Relaxed structures from a DFT study of interstitial Cr in SiC (F-43m)

They can include metastable forms and reference structures, such as a clean host or a free molecule. Learned potentials proposed many of the starting structures, and made any amorphous part.

A periodic cell (C36CrSi36, charge +4, atomic moments summing to 1.6 μB), relaxed in r2SCAN:
73
Lattice="0 -4.3567 8.7134 8.7134 0 4.3567 -4.3567 8.7134 0" pbc="T T T"
C 1.103 1.07 1.061
C -1.097 3.251 1.065
Si 0.011 2.161 2.144
Si 2.177 0.002 2.186
Si -2.172 4.339 2.162
Si 0.019 6.522 2.184
C 1.088 -1.099 3.246
C -1.071 1.052 3.218
C 3.27 1.071 3.251
C 1.081 3.241 3.252
C -1.098 5.427 3.252
C 3.237 5.409 3.268
C 1.093 7.607 3.258
Si 0.009 -0.024 4.332
Si 4.357 -0.018 4.338
Si 2.204 2.166 4.32
Si 4.35 4.331 4.344
Si 0.037 4.379 4.3
Si -2.171 6.545 4.325
Si 2.161 6.524 4.35
Si 8.673 0.02 4.375
Si 6.533 2.137 4.355
C 3.276 -1.11 5.425
C 1.126 1.055 5.406
C 5.445 1.063 5.429
C -1.093 3.257 5.429
C 3.264 3.253 5.42
C 1.085 5.423 5.442
C -3.278 5.457 5.406
C 3.277 7.596 5.424
C 5.425 5.415 5.455
Si 0.001 -2.197 6.524
Si 2.205 -0.035 6.512
Si 6.527 -0.032 6.496
Cr -2.163 2.153 6.528
Si 0.218 2.169 6.506
Si 4.343 2.154 6.488
Si 2.205 4.353 6.51
Si -2.169 4.545 6.513
Si 0.015 6.537 6.509
Si 4.345 6.525 6.544
C 1.09 -1.1 7.596
C 5.461 -1.105 7.608
C -1.089 1.061 7.6
C 3.273 1.077 7.607
C -3.262 3.254 7.605
C 1.119 3.272 7.619
C 5.424 3.261 7.575
C 3.271 5.426 7.608
C -1.069 5.465 7.625
Si 6.519 2.145 8.492
Si 2.178 -2.179 8.707
Si 6.528 -2.222 8.681
Si 0.04 -0.057 8.733
Si 4.319 -0.061 8.653
Si 2.182 2.155 8.696
Si 0.008 4.348 8.704
Si 4.352 4.345 8.688
Si -2.19 2.18 8.911
C 5.439 -3.284 9.783
C 3.268 -1.099 9.794
C 7.637 -1.137 9.763
C 1.083 1.079 9.782
C 5.438 1.073 9.779
C -1.071 3.272 9.819
C 3.241 3.272 9.773
Si 4.338 -2.22 10.869
Si 6.524 -0.231 10.866
Si 2.161 -0.03 10.871
Si 4.157 2.155 10.868
Si 2.153 4.351 10.88
C 7.626 -3.29 11.954
C 5.426 -1.143 11.98

A periodic cell (C36CrSi36, charge +2, atomic moments summing to 2.8 μB), relaxed in r2SCAN:
73
Lattice="0 -4.3567 8.7134 8.7134 0 4.3567 -4.3567 8.7134 0" pbc="T T T"
C 1.091 1.083 1.08
C -1.098 3.254 1.083
Si 2.172 0.006 2.183
Si 0.001 2.171 2.161
Si -2.178 4.348 2.169
Si 2.158 4.332 2.165
Si 0.014 6.532 2.182
C -1.085 1.064 3.232
C -1.094 5.441 3.249
C 1.081 -1.091 3.253
C 3.263 1.08 3.258
C 1.083 3.25 3.254
C 3.23 5.421 3.274
C 1.09 7.62 3.265
Si -0.004 -0.01 4.343
Si 4.35 -0.007 4.346
Si 2.188 2.172 4.332
Si 0.024 4.373 4.316
Si -2.178 6.545 4.328
Si 8.674 0.023 4.379
Si 6.524 2.159 4.364
Si 4.348 4.348 4.352
Si 2.163 6.537 4.357
C 3.269 -1.105 5.43
C 1.111 1.063 5.414
C 5.435 1.075 5.44
C -1.041 3.297 5.421
C 3.255 3.263 5.429
C 1.086 5.438 5.437
C -3.286 5.466 5.413
C 3.259 7.612 5.439
C 5.422 5.426 5.462
Si -0.009 -2.188 6.532
Si 2.183 -0.027 6.514
Si 6.52 -0.02 6.514
Cr -2.233 2.171 6.527
Si 0.149 2.166 6.519
Si 4.334 2.165 6.505
Si 2.188 4.362 6.52
Si -2.176 4.519 6.516
Si 0.01 6.535 6.514
Si 4.339 6.534 6.541
C 1.089 -1.105 7.609
C 5.447 -1.103 7.609
C 3.253 1.079 7.606
C 1.108 3.276 7.621
C 5.42 3.268 7.589
C 3.264 5.436 7.616
C -1.071 5.474 7.628
C -1.04 1.063 7.651
C -3.263 3.325 7.681
Si 6.511 2.157 8.548
Si 2.17 -2.182 8.711
Si 6.523 -2.205 8.692
Si 4.314 -0.052 8.661
Si 0.02 -0.038 8.725
Si 2.166 2.164 8.698
Si 0 4.354 8.705
Si 4.349 4.353 8.701
Si -2.18 2.173 8.874
C 5.388 1.029 9.744
C 5.434 -3.272 9.792
C 3.255 -1.1 9.797
C 7.625 -1.12 9.778
C 1.086 1.08 9.794
C -1.071 3.28 9.828
C 3.235 3.277 9.782
Si 4.175 2.128 10.842
Si 4.336 -2.201 10.879
Si 6.512 -0.165 10.875
Si 2.155 4.363 10.888
C 7.609 -3.271 11.971
C 5.422 -1.124 11.988

A periodic cell (C36CrSi36), relaxed in r2SCAN:
73
Lattice="0 -4.3567 8.7134 8.7134 0 4.3567 -4.3567 8.7134 0" pbc="T T T"
C 1.098 1.099 1.094
C -1.082 3.255 1.103
Si 2.183 0.01 2.183
Si 0.006 2.176 2.191
Si -2.168 4.339 2.202
Si 2.173 4.328 2.169
Si 0.033 6.534 2.192
C 1.089 -1.075 3.256
C -1.084 1.08 3.259
C 3.272 1.088 3.267
C 1.103 3.253 3.251
C 3.232 5.418 3.269
C -1.074 5.451 3.26
C 1.108 7.629 3.274
Si 0.032 4.353 4.329
Si -2.169 6.559 4.328
Si -0.007 0.004 4.358
Si 4.364 0.004 4.354
Si 8.664 0.061 4.406
Si 2.184 2.178 4.35
Si 6.527 2.188 4.368
Si 4.362 4.366 4.355
Si 2.186 6.54 4.356
C 3.276 -1.09 5.432
C 1.093 1.081 5.434
C 5.446 1.089 5.45
C -1.023 3.292 5.375
C 3.265 3.27 5.44
C 1.101 5.446 5.428
C -3.274 5.49 5.412
C 5.444 5.42 5.489
C 3.27 7.623 5.451
Si -2.078 4.526 6.43
Si -0.001 -2.166 6.531
Si 2.176 -0.013 6.523
Si 6.53 -0.001 6.54
Si 0.057 2.183 6.537
Si 4.345 2.176 6.531
Si 2.185 4.364 6.528
Si 0.025 6.545 6.51
Si 4.358 6.538 6.547
Cr -2.356 2.332 6.705
C 1.106 -1.113 7.62
C 5.453 -1.102 7.604
C 3.252 1.078 7.607
C 1.089 3.278 7.618
C 5.431 3.264 7.623
C 3.271 5.443 7.624
C -1.054 5.486 7.621
C -1.003 1.011 7.652
C -3.32 3.376 7.69
Si 2.189 -2.182 8.711
Si 6.533 -2.182 8.704
Si 0.027 -0.034 8.716
Si 4.351 -0.031 8.674
Si 2.158 2.168 8.69
Si 6.517 2.172 8.652
Si 0 4.358 8.704
Si 4.359 4.353 8.718
Si -2.059 2.065 8.879
C 5.416 0.999 9.71
C 5.444 -3.265 9.798
C 3.265 -1.101 9.792
C 7.621 -1.093 9.797
C 1.1 1.076 9.804
C -1.056 3.277 9.841
C 3.227 3.269 9.775
Si 4.203 2.055 10.768
Si 4.351 -2.181 10.886
Si 6.517 -0.057 10.898
Si 2.172 4.364 10.887
C 7.613 -3.251 11.976
C 5.431 -1.098 11.99

A periodic cell (C36CrSi36, charge -2), relaxed in r2SCAN:
73
Lattice="0 -4.3567 8.7134 8.7134 0 4.3567 -4.3567 8.7134 0" pbc="T T T"
C 1.094 1.085 1.087
C -1.073 3.244 1.102
Si 2.185 -0.005 2.16
Si 0.009 2.165 2.182
Si -2.162 4.345 2.171
Si 0.03 6.53 2.164
C 1.09 -1.087 3.245
C 1.111 3.252 3.247
C -1.069 5.45 3.243
C -1.089 1.074 3.252
C 3.278 1.076 3.252
C 3.269 5.439 3.261
C 1.107 7.623 3.259
Si 4.367 -0.007 4.345
Si 2.192 2.169 4.339
Si 0.035 4.352 4.326
Si 4.374 4.362 4.341
Si -2.169 6.542 4.322
Si 2.193 6.538 4.348
Si -0.008 -0.002 4.353
Si 8.705 0.003 4.373
Si 6.54 2.18 4.362
C 3.281 -1.108 5.425
C 1.122 1.053 5.417
C 5.447 1.078 5.441
C -0.96 3.307 5.415
C 3.27 3.261 5.426
C 1.108 5.444 5.422
C -3.284 5.483 5.402
C 3.261 7.618 5.447
C 5.444 5.42 5.462
Si -0.002 -2.174 6.534
Si 2.182 -0.03 6.519
Si 6.53 -0.013 6.53
Cr -2.185 2.219 6.509
Si 0.116 2.152 6.535
Si 4.35 2.168 6.519
Si 2.189 4.354 6.518
Si -2.198 4.484 6.495
Si 0.018 6.521 6.507
Si 4.359 6.53 6.527
C 1.108 -1.121 7.621
C 5.447 -1.117 7.595
C 3.257 1.068 7.597
C 1.119 3.269 7.631
C 5.438 3.266 7.594
C 3.275 5.433 7.615
C -1.066 5.461 7.614
C -0.995 0.995 7.686
C -3.268 3.319 7.731
Si 6.478 2.14 8.645
Si 2.184 -2.201 8.709
Si 6.537 -2.188 8.697
Si 0.026 -0.025 8.724
Si 4.345 -0.045 8.682
Si 2.186 2.16 8.708
Si 4.373 4.342 8.711
Si 0.011 4.351 8.696
Si -2.16 2.156 8.802
C 5.362 0.979 9.711
C 5.45 -3.268 9.79
C 3.26 -1.119 9.789
C 7.627 -1.106 9.782
C 1.122 1.071 9.81
C -1.053 3.27 9.806
C 3.254 3.277 9.788
Si 4.301 2.14 10.818
Si 4.36 -2.185 10.876
Si 6.547 -0.066 10.897
Si 2.202 -0.017 10.881
Si 2.181 4.368 10.882
C 7.618 -3.259 11.982
C 5.437 -1.111 11.984

A periodic cell (C36CrSi36, charge -4), relaxed in r2SCAN:
73
Lattice="0 -4.3567 8.7134 8.7134 0 4.3567 -4.3567 8.7134 0" pbc="T T T"
Si -0.012 0.023 0.019
C 1.085 1.106 1.109
C -1.083 3.253 1.114
Si 2.174 0.006 2.173
Si 0.005 2.181 2.197
Si -2.171 4.363 2.178
Si 0.015 6.542 2.16
C 1.111 3.27 3.249
C -1.075 5.468 3.239
C 1.086 -1.081 3.264
C -1.084 1.072 3.252
C 3.269 1.088 3.264
C 3.255 5.442 3.276
C 1.1 7.63 3.265
Si 2.179 2.185 4.349
Si 0.018 4.373 4.337
Si 4.373 4.379 4.346
Si -2.177 6.532 4.342
Si -0.022 0.007 4.37
Si 4.359 0.001 4.353
Si 6.529 2.191 4.369
Si 2.194 6.55 4.361
C -0.989 3.342 5.345
C 3.274 -1.103 5.435
C 1.107 1.071 5.427
C 3.268 3.27 5.433
C -3.272 5.461 5.434
C 1.113 5.461 5.43
C 5.438 1.084 5.455
C 5.439 5.444 5.463
C 3.252 7.632 5.463
Si -0.001 -2.182 6.54
Si 2.17 -0.018 6.525
Si 6.523 -0.007 6.547
Cr -2.178 2.179 6.53
Si 0.056 2.179 6.523
Si 4.345 2.179 6.536
Si -2.175 4.402 6.528
Si 2.187 4.365 6.527
Si 0.007 6.516 6.519
Si 4.352 6.543 6.539
C 1.105 -1.118 7.628
C 5.434 -1.111 7.607
C 3.246 1.074 7.6
C 1.113 3.271 7.622
C 5.434 3.275 7.604
C 3.271 5.442 7.626
C -1.073 5.45 7.623
C -0.998 1 7.71
C -3.356 3.354 7.721
Si 2.18 -2.203 8.713
Si 6.529 -2.182 8.707
Si 0.015 -0.015 8.726
Si 4.346 -0.016 8.698
Si 2.185 2.173 8.708
Si 6.533 2.18 8.654
Si -0.007 4.343 8.688
Si 4.37 4.348 8.725
Si -2.181 2.188 8.765
C 5.356 1.002 9.717
C 5.436 -3.268 9.794
C 3.257 -1.111 9.791
C 7.627 -1.114 9.793
C 1.118 1.082 9.813
C -1.072 3.284 9.813
C 3.25 3.281 9.796
Si 4.354 -2.176 10.881
Si 6.533 -0.057 10.892
Si 2.202 -0.005 10.886
Si 4.308 2.191 10.895
Si 2.18 4.376 10.889
C 7.601 -3.243 11.992
C 5.426 -1.107 11.993

A periodic cell (C36CrSi36, charge +6), relaxed in r2SCAN:
73
Lattice="0 -4.3567 8.7134 8.7134 0 4.3567 -4.3567 8.7134 0" pbc="T T T"
C 1.112 1.084 1.074
C -1.099 3.269 1.077
Si 2.178 0.018 2.206
Si 0.017 2.181 2.156
Si 2.162 4.343 2.171
Si -2.168 4.358 2.176
Si 0.024 6.539 2.203
C -1.062 1.067 3.232
C 1.091 -1.084 3.259
C 3.27 1.087 3.267
C 1.085 3.255 3.271
C -1.1 5.44 3.274
C 3.236 5.424 3.291
C 1.093 7.625 3.275
Si 0.019 -0.012 4.342
Si 2.213 2.183 4.337
Si 0.06 4.415 4.299
Si -2.167 6.568 4.339
Si 4.357 0.001 4.354
Si 8.654 0.055 4.414
Si 6.531 2.15 4.376
Si 4.346 4.341 4.367
Si 2.155 6.545 4.369
C 3.276 -1.091 5.441
C 1.125 1.07 5.419
C 5.446 1.08 5.446
C 3.264 3.268 5.439
C -3.281 5.474 5.416
C 3.279 7.609 5.442
C -1.118 3.24 5.468
C 1.083 5.437 5.467
C 5.422 5.43 5.468
Si 0.001 -2.18 6.541
Si 4.37 -2.156 6.521
Si 2.207 -0.021 6.527
Si 6.523 -0.013 6.51
Cr -2.177 2.166 6.53
Si 0.242 2.184 6.523
Si 4.343 2.17 6.5
Si 2.209 4.369 6.527
Si -2.175 4.592 6.528
Si 4.346 6.543 6.564
C 1.088 -1.08 7.607
C 5.466 -1.085 7.627
C -1.116 1.115 7.596
C 3.276 1.1 7.625
C -3.234 3.246 7.588
C 1.115 3.294 7.64
C 5.42 3.283 7.592
C 3.27 5.443 7.622
C -1.066 5.481 7.645
Si 6.536 2.179 8.47
Si 4.298 -0.064 8.646
Si 2.176 -2.161 8.724
Si 6.528 -2.211 8.695
Si 2.181 2.169 8.71
Si 0.013 4.368 8.727
Si 4.346 4.368 8.698
Si 0.056 -0.053 8.764
Si -2.182 2.188 8.951
C 5.442 -3.265 9.799
C 3.272 -1.08 9.813
C 7.642 -1.117 9.774
C 1.081 1.1 9.796
C 5.475 1.108 9.831
C -1.067 3.29 9.835
C 3.24 3.294 9.783
Si 4.337 -2.211 10.884
Si 6.526 -0.247 10.885
Si 4.119 2.187 10.899
Si 2.147 4.371 10.899
C 7.632 -3.276 11.966
C 5.423 -1.128 12

A periodic cell (C36CrSi36, charge -3, atomic moments summing to 0.9 μB), relaxed in r2SCAN:
73
Lattice="0 -4.3567 8.7134 8.7134 0 4.3567 -4.3567 8.7134 0" pbc="T T T"
Si -0.006 0.01 0.011
C 1.095 1.091 1.092
C -1.075 3.244 1.105
Si 2.185 -0.005 2.163
Si 0.012 2.167 2.187
Si -2.164 4.35 2.172
Si 0.023 6.532 2.159
C -1.079 1.064 3.246
C 1.114 3.255 3.248
C -1.071 5.454 3.241
C 1.094 -1.089 3.251
C 3.279 1.076 3.254
C 3.257 5.431 3.27
C 1.106 7.622 3.258
Si 4.367 -0.008 4.347
Si 2.194 2.173 4.339
Si 0.027 4.358 4.328
Si 4.378 4.366 4.339
Si -2.17 6.533 4.331
Si -0.009 -0.002 4.356
Si 6.538 2.18 4.362
Si 2.193 6.54 4.354
C 3.281 -1.109 5.428
C 1.121 1.061 5.418
C 5.448 1.077 5.446
C -0.992 3.317 5.36
C 3.276 3.261 5.426
C 1.114 5.448 5.425
C -3.272 5.465 5.418
C 3.262 7.62 5.447
C 5.45 5.431 5.453
Si 0.003 -2.183 6.533
Si 2.181 -0.028 6.521
Si 6.531 -0.015 6.536
Cr -2.17 2.183 6.527
Si 0.097 2.162 6.533
Si 4.353 2.169 6.527
Si -2.175 4.441 6.517
Si 2.197 4.356 6.519
Si 0.015 6.515 6.512
Si 4.362 6.533 6.526
C 1.111 -1.124 7.622
C 5.444 -1.117 7.601
C 3.257 1.067 7.598
C 1.125 3.269 7.621
C 5.438 3.267 7.598
C 3.279 5.436 7.613
C -1.064 5.452 7.62
C -0.99 0.986 7.681
C -3.332 3.331 7.697
Si 6.53 2.168 8.645
Si 2.188 -2.203 8.709
Si 6.537 -2.191 8.694
Si 0.022 -0.029 8.721
Si 4.353 -0.028 8.69
Si 2.189 2.162 8.702
Si 0.004 4.339 8.687
Si 4.374 4.342 8.712
Si -2.166 2.175 8.764
C 5.366 0.996 9.722
C 5.446 -3.273 9.786
C 3.264 -1.116 9.787
C 7.635 -1.12 9.777
C 1.121 1.072 9.806
C -1.061 3.271 9.804
C 3.25 3.278 9.783
Si 4.36 -2.186 10.874
Si 6.544 -0.087 10.887
Si 2.203 -0.017 10.883
Si 4.284 2.169 10.864
Si 2.182 4.369 10.882
C 7.612 -3.256 11.983
C 5.434 -1.118 11.987

A periodic cell (C36CrSi36, charge -3, atomic moments summing to 2.2 μB), relaxed in r2SCAN:
73
Lattice="0 -4.3567 8.7134 8.7134 0 4.3567 -4.3567 8.7134 0" pbc="T T T"
C 1.101 1.085 1.084
C -1.076 3.245 1.098
Si 2.184 0.001 2.174
Si 0.019 2.163 2.179
Si -2.166 4.35 2.172
Si 0.03 6.525 2.172
C -1.075 1.06 3.235
C 1.108 3.253 3.247
C -1.079 5.446 3.245
C 1.094 -1.093 3.251
C 3.279 1.076 3.253
C 3.252 5.423 3.271
C 1.107 7.618 3.262
Si 0 0.001 4.348
Si 4.367 -0.004 4.343
Si 2.192 2.165 4.333
Si 0.034 4.367 4.322
Si 4.366 4.36 4.342
Si -2.169 6.532 4.33
Si 8.703 0.01 4.369
Si 6.539 2.172 4.357
Si 2.187 6.529 4.354
C 3.283 -1.109 5.428
C 1.123 1.057 5.418
C 5.449 1.078 5.437
C -1.009 3.305 5.37
C 3.268 3.259 5.427
C 1.108 5.442 5.433
C -3.274 5.466 5.418
C 3.264 7.616 5.444
C 5.438 5.423 5.457
Si 0.006 -2.181 6.534
Si 2.19 -0.023 6.523
Si 6.531 -0.013 6.525
Cr -2.174 2.187 6.523
Si 0.121 2.156 6.537
Si 4.346 2.163 6.516
Si 2.197 4.363 6.523
Si -2.169 4.466 6.521
Si 0.018 6.52 6.515
Si 4.356 6.529 6.533
C 1.113 -1.115 7.62
C 5.45 -1.106 7.602
C 3.262 1.071 7.602
C 1.126 3.273 7.626
C 5.427 3.27 7.587
C 3.277 5.438 7.619
C -1.058 5.457 7.628
C -1.014 1.006 7.679
C -3.314 3.313 7.684
Si 6.527 2.165 8.592
Si 2.19 -2.195 8.709
Si 6.537 -2.189 8.693
Si 0.026 -0.03 8.722
Si 4.351 -0.028 8.685
Si 2.189 2.162 8.7
Si 0.011 4.347 8.695
Si 4.369 4.349 8.709
Si -2.155 2.166 8.815
C 5.387 1.012 9.729
C 5.45 -3.27 9.788
C 3.269 -1.107 9.788
C 7.644 -1.118 9.775
C 1.115 1.073 9.8
C -1.052 3.276 9.818
C 3.248 3.281 9.782
Si 4.358 -2.189 10.877
Si 6.54 -0.109 10.884
Si 2.193 -0.017 10.883
Si 4.256 2.168 10.871
Si 2.178 4.368 10.887
C 7.622 -3.262 11.976
C 5.431 -1.12 11.99

A periodic cell (C36CrSi36, charge -1, atomic moments summing to 2.2 μB), relaxed in r2SCAN:
73
Lattice="0 -4.3567 8.7134 8.7134 0 4.3567 -4.3567 8.7134 0" pbc="T T T"
C 1.091 1.092 1.094
C -1.083 3.254 1.105
Si 2.18 0.012 2.181
Si 0.008 2.172 2.183
Si -2.17 4.356 2.18
Si 0.021 6.536 2.176
C -1.081 1.069 3.24
C 1.086 -1.078 3.259
C 3.273 1.088 3.265
C 1.097 3.261 3.257
C 3.247 5.434 3.282
C -1.081 5.455 3.253
C 1.101 7.627 3.27
Si 2.189 2.181 4.345
Si 0.023 4.373 4.335
Si -2.178 6.545 4.335
Si -0.011 0.007 4.36
Si 4.361 0.001 4.354
Si 8.695 0.022 4.375
Si 6.532 2.179 4.369
Si 4.368 4.369 4.352
Si 2.181 6.54 4.364
C 3.274 -1.1 5.434
C 1.116 1.069 5.421
C 5.442 1.084 5.449
C -1.028 3.328 5.395
C 3.266 3.271 5.435
C 1.099 5.448 5.44
C -3.287 5.482 5.416
C 5.434 5.434 5.474
C 3.261 7.622 5.451
Si -0.008 -2.174 6.536
Si 2.18 -0.018 6.524
Si 6.526 -0.009 6.531
Cr -2.176 2.216 6.534
Si 0.12 2.151 6.549
Si 4.342 2.174 6.523
Si 2.189 4.366 6.529
Si -2.179 4.507 6.525
Si 0.012 6.531 6.521
Si 4.35 6.539 6.544
C 1.101 -1.11 7.622
C 5.442 -1.101 7.608
C 3.252 1.079 7.604
C 1.115 3.279 7.633
C 5.427 3.275 7.599
C 3.267 5.445 7.623
C -1.065 5.473 7.638
C -1.006 1.021 7.688
C -3.316 3.336 7.675
Si 6.506 2.15 8.602
Si 2.179 -2.188 8.721
Si 6.528 -2.185 8.705
Si 0.025 -0.025 8.731
Si 4.335 -0.025 8.689
Si 2.182 2.168 8.71
Si 0.005 4.361 8.707
Si 4.36 4.358 8.714
Si -2.156 2.156 8.829
C 5.367 1.011 9.733
C 5.442 -3.263 9.801
C 3.257 -1.101 9.8
C 7.623 -1.101 9.79
C 1.108 1.081 9.811
C -1.066 3.285 9.824
C 3.247 3.282 9.791
Si 4.351 -2.181 10.886
Si 6.522 -0.073 10.885
Si 2.185 -0.009 10.891
Si 4.253 2.157 10.87
Si 2.173 4.374 10.89
C 7.613 -3.255 11.984
C 5.435 -1.106 11.993

A periodic cell (C36CrSi36, charge -1, atomic moments summing to 3.1 μB), relaxed in r2SCAN:
73
Lattice="0 -4.3567 8.7134 8.7134 0 4.3567 -4.3567 8.7134 0" pbc="T T T"
C 1.094 1.088 1.089
C -1.085 3.257 1.093
Si 2.176 0.009 2.185
Si 0.014 2.179 2.172
Si 2.178 4.341 2.175
Si -2.169 4.353 2.175
Si 0.017 6.541 2.181
C -1.071 1.065 3.234
C 1.088 -1.084 3.261
C 3.27 1.085 3.265
C 1.095 3.26 3.257
C -1.084 5.45 3.254
C 3.237 5.428 3.288
C 1.095 7.626 3.271
Si 2.192 2.185 4.339
Si 0.029 4.372 4.333
Si -2.173 6.548 4.337
Si -0.001 -0.001 4.354
Si 4.358 -0.005 4.356
Si 8.69 0.019 4.376
Si 6.532 2.174 4.368
Si 4.357 4.356 4.354
Si 2.172 6.545 4.368
C 3.275 -1.101 5.44
C 1.122 1.066 5.419
C 5.441 1.085 5.448
C -1.034 3.321 5.395
C 3.267 3.268 5.436
C 1.098 5.447 5.446
C -3.284 5.476 5.416
C 3.261 7.621 5.45
C 5.426 5.43 5.47
Si -0.002 -2.178 6.539
Si 2.188 -0.02 6.529
Si 6.526 -0.014 6.526
Cr -2.181 2.189 6.531
Si 0.139 2.165 6.531
Si 4.344 2.178 6.521
Si 2.193 4.364 6.527
Si -2.173 4.51 6.53
Si 0.015 6.54 6.526
Si 4.346 6.545 6.544
C 1.102 -1.107 7.621
C 5.447 -1.094 7.618
C 3.254 1.088 7.61
C 1.114 3.285 7.631
C 5.429 3.279 7.599
C 3.267 5.446 7.622
C -1.06 5.472 7.642
C -1.016 1.043 7.681
C -3.315 3.331 7.665
Si 6.531 2.161 8.575
Si 2.181 -2.181 8.722
Si 6.528 -2.186 8.703
Si 0.036 -0.026 8.738
Si 4.327 -0.022 8.685
Si 2.18 2.178 8.711
Si 0.007 4.359 8.713
Si 4.355 4.36 8.71
Si -2.172 2.166 8.843
C 5.38 1.044 9.744
C 5.443 -3.263 9.801
C 3.263 -1.096 9.801
C 7.631 -1.109 9.786
C 1.106 1.089 9.81
C -1.071 3.284 9.824
C 3.245 3.289 9.792
Si 4.346 -2.184 10.885
Si 6.531 -0.114 10.892
Si 4.221 2.173 10.894
Si 2.166 4.369 10.895
C 7.614 -3.259 11.981
C 5.431 -1.114 11.993

A periodic cell (C36CrSi36, charge +1, atomic moments summing to 3.3 μB), relaxed in r2SCAN:
73
Lattice="0 -4.3567 8.7134 8.7134 0 4.3567 -4.3567 8.7134 0" pbc="T T T"
C 1.087 1.086 1.085
C -1.096 3.25 1.091
Si 2.17 0.005 2.18
Si 0.004 2.169 2.167
Si -2.179 4.35 2.17
Si 0.012 6.532 2.174
C -1.084 1.062 3.231
C 1.088 3.254 3.25
C -1.092 5.448 3.245
C 1.079 -1.091 3.253
C 3.262 1.079 3.257
C 3.235 5.425 3.275
C 1.089 7.621 3.262
Si -0.009 -0.01 4.345
Si 4.351 -0.008 4.346
Si 2.185 2.174 4.333
Si 0.024 4.376 4.315
Si 4.349 4.351 4.348
Si -2.18 6.541 4.33
Si 8.677 0.022 4.377
Si 6.522 2.163 4.364
Si 2.167 6.536 4.358
C 3.267 -1.106 5.429
C 1.11 1.063 5.415
C 5.433 1.075 5.442
C -1.039 3.312 5.376
C 3.257 3.261 5.428
C 1.09 5.442 5.435
C -3.285 5.463 5.415
C 3.254 7.614 5.443
C 5.423 5.429 5.461
Si -0.009 -2.188 6.53
Si 2.18 -0.027 6.517
Si 6.519 -0.02 6.519
Cr -2.185 2.167 6.524
Si 0.134 2.168 6.519
Si 4.334 2.166 6.511
Si 2.185 4.359 6.518
Si -2.182 4.488 6.521
Si 0.005 6.53 6.515
Si 4.339 6.534 6.539
C 1.091 -1.11 7.612
C 5.438 -1.106 7.607
C 3.249 1.076 7.602
C 1.107 3.273 7.622
C 5.42 3.269 7.589
C 3.261 5.435 7.614
C -1.078 5.461 7.626
C -1.038 1.023 7.67
C -3.329 3.318 7.67
Si 6.526 2.167 8.563
Si 2.171 -2.187 8.713
Si 6.521 -2.2 8.691
Si 0.022 -0.039 8.731
Si 4.321 -0.038 8.674
Si 2.173 2.164 8.702
Si -0.004 4.351 8.701
Si 4.349 4.351 8.701
Si -2.184 2.176 8.844
C 5.378 1.024 9.738
C 5.432 -3.272 9.79
C 3.254 -1.105 9.793
C 7.625 -1.124 9.775
C 1.094 1.078 9.799
C -1.077 3.279 9.818
C 3.235 3.278 9.781
Si 4.337 -2.197 10.878
Si 6.523 -0.15 10.882
Si 2.172 -0.019 10.881
Si 4.211 2.175 10.885
Si 2.158 4.365 10.885
C 7.606 -3.265 11.974
C 5.419 -1.125 11.988

A periodic cell (C36CrSi36, charge +3, atomic moments summing to 2.2 μB), relaxed in r2SCAN:
73
Lattice="0 -4.3567 8.7134 8.7134 0 4.3567 -4.3567 8.7134 0" pbc="T T T"
C 1.1 1.067 1.06
C -1.094 3.245 1.07
Si 0.011 2.158 2.144
Si 2.178 0.001 2.176
Si -2.169 4.337 2.162
Si 0.019 6.52 2.183
C 1.09 -1.097 3.241
C -1.069 1.048 3.216
C 1.088 3.235 3.243
C 3.27 1.071 3.251
C -1.093 5.424 3.253
C 3.233 5.408 3.271
C 1.096 7.609 3.257
Si 0.007 -0.021 4.334
Si 4.358 -0.016 4.338
Si 2.199 2.165 4.323
Si 4.353 4.335 4.343
Si 0.037 4.355 4.306
Si -2.17 6.544 4.32
Si 8.677 -0.001 4.372
Si 6.535 2.143 4.353
Si 2.161 6.522 4.351
C 3.276 -1.11 5.425
C 1.122 1.053 5.407
C 5.445 1.065 5.429
C -1.076 3.274 5.418
C 3.263 3.252 5.421
C 1.084 5.421 5.437
C -3.286 5.469 5.397
C 3.266 7.593 5.43
C 5.427 5.416 5.452
Si -0.003 -2.191 6.524
Si 2.2 -0.035 6.514
Si 6.527 -0.033 6.499
Si 0.185 2.133 6.542
Cr -2.181 2.184 6.516
Si 4.343 2.155 6.492
Si 2.198 4.352 6.51
Si -2.171 4.552 6.51
Si 0.018 6.534 6.508
Si 4.349 6.525 6.536
C 1.094 -1.107 7.599
C 5.457 -1.105 7.606
C -1.053 1.061 7.637
C 3.269 1.076 7.605
C -3.276 3.276 7.615
C 1.115 3.274 7.619
C 5.424 3.263 7.577
C 3.269 5.428 7.606
C -1.063 5.472 7.631
Si 6.502 2.123 8.509
Si 2.177 -2.182 8.709
Si 6.529 -2.214 8.684
Si 0.033 -0.054 8.725
Si 4.324 -0.057 8.662
Si 2.179 2.155 8.695
Si 0.009 4.349 8.704
Si 4.351 4.348 8.687
Si -2.143 2.136 8.881
C 5.443 -3.279 9.786
C 3.265 -1.102 9.795
C 7.631 -1.122 9.768
C 1.086 1.077 9.784
C 5.408 1.059 9.757
C -1.069 3.273 9.818
C 3.239 3.276 9.771
Si 4.168 2.132 10.847
Si 4.343 -2.212 10.87
Si 6.529 -0.176 10.873
Si 2.163 -0.032 10.87
Si 2.158 4.354 10.881
C 7.627 -3.287 11.958
C 5.432 -1.131 11.978
